Ag2TiGaO4 (C2/m)

Ag2TiGaO4 was built from Ag2CrGaO4 (P-3m1) by replacing Cr by Ti.

VASP relaxed the cell in PBEsol, with PBE PAW potentials (O, Ti_sv, Ga_d, Ag), a 520 eV cutoff, Gaussian smearing of 0.1 eV. A copy was also relaxed with the machine-learned potential MACE-MPA-0.

Computing times, on virtual CPUs of a shared Intel Xeon server
Method | k-points | One run
PBEsol (VASP) | 11×6×3 | not given
HSE06 (VASP) | 6×4×2 | not given
MACE-MPA-0 | n/a | under 1 s on 1 CPU
PBEsol+DMFT (w2dynamics) | 14×14×4 | 7.5 min on 8 CPUs
One run is the wall time to compute the 16-atom cell from scratch, at fixed geometry with those k-points, plus any analysis of its bands, orbitals and charges, which differs between methods. DMFT's k-points and times are for primitive cells, which can have fewer atoms, and one run covers its bands and all the iterations of its loop.

To within 0.02 Å, the relaxed crystal has the higher symmetry P-3m1. In a test of crystals so near a higher symmetry, about one in twenty had stopped over 1 meV per atom short of its minimum. The density of states is a broadened average over interpolated bands, and can be 20% or more from the value at the Fermi level itself.

The crystal is monoclinic (C2/m). Its 16-atom cell in extended XYZ format, in Å:
16
Lattice="2.9619 0 0 0 5.1343 0.003 0 0.0085 12.6829" pbc="T T T"
O 0 1.711 1.023
O 1.481 0.865 11.661
O 0 1.713 5.265
O 1.481 0.863 7.42
O 1.481 4.278 1.025
O 0 3.432 11.663
O 1.481 4.28 5.266
O 0 3.43 7.421
Ti 0 0.004 6.341
Ti 1.481 2.571 6.343
Ga 0 0 0
Ga 1.481 2.567 0.001
Ag 0 1.712 3.126
Ag 1.481 0.864 9.558
Ag 1.481 4.279 3.128
Ag 0 3.431 9.56

Property | PBEsol | MACE-MPA-0
Formation energy (eV/atom) | −1.655 | n/a
Volume per atom (Å³) | 12.05 | 12.61
Bulk modulus (GPa) | n/a | 126
Density of states within 0.4 eV of E_F (states/eV per atom) | 0.33 | n/a

It has no band gap in PBEsol, and the states at the Fermi level are mainly Ti d. Dynamical mean-field theory (PBEsol+DMFT in w2dynamics; U = 4.6 eV and J = 0.57 eV on Ti d; a static U of 8 eV on O p) describes the paramagnet at 600 K. Such results depend on U and J, and some true Mott insulators stay metals. The paramagnet is a Fermi liquid. It has a mass enhancement of 1.4 and no large unscreened d moment.

At 0 K, MACE-MPA-0 finds no imaginary vibration in a supercell of 64 atoms.